Computed properties of Hf3Zr2Nb2N7 (R3m)

The starting structure is that of HfN (Fm-3m), with 2/7 of the Hf replaced by Zr and 2/7 of the Hf replaced by Nb in one ordered arrangement.

How was it computed?
Structure relaxed by PBEsol in a DFT program. Relaxed separately: the machine-learned potential SevenNet-l3i5 and r2SCAN.

Computing times, on virtual CPUs of a shared AMD EPYC server
Method | k-points | One run
PBEsol | 12×12×12 | 79 s on 4 CPUs
r2SCAN | 12×12×12 | 75 s on 4 CPUs
SevenNet-l3i5 | n/a | under 1 s on 1 CPU
One run is the wall time to compute the 14-atom cell from scratch, at fixed geometry with those k-points, plus any analysis of its bands, orbitals and charges, which differs between methods.

The density of states is a broadened average over interpolated bands, and can be 20% or more from the value at the Fermi level itself.

Where are the atoms?
The crystal is trigonal (R3m). Its primitive cell in POSCAR format:
Hf3Zr2Nb2N7
1.0
-3.1692 0 0
1.5846 -2.7446 0
1.5846 0.9149 18.1158
N Zr Nb Hf
7 2 2 3
Direct
0.2873 0.6436 0.9309
0.8606 0.9303 0.7909
0.4293 0.2147 0.644
0.0018 0.5009 0.5026
0.5672 0.7836 0.3508
0.1411 0.0706 0.2117
0.7129 0.3564 0.0693
0.1461 0.5731 0.7192
0.2848 0.1424 0.4272
0.5727 0.2864 0.8591
0.4271 0.7136 0.1407
0.0003 0.0001 0.0004
0.715 0.8575 0.5724
0.8539 0.4269 0.2808

What is known of its stability?
At 0 K, r2SCAN finds no imaginary vibration at the zone centre, though SevenNet-l3i5 finds it unstable, with imaginary vibration in a supercell of 56 atoms (down to 123i cm⁻¹).

What does the calculation predict?
Property | PBEsol | SevenNet-l3i5 | r2SCAN
Formation energy (eV/atom) | −1.700 | −1.533 | −1.696
Bulk modulus (GPa) | n/a | 269 | 281
Density of states within 0.4 eV of E_F (states/eV per atom) | 0.34 | n/a | 0.34
Shear modulus (GPa) | n/a | 110 | 165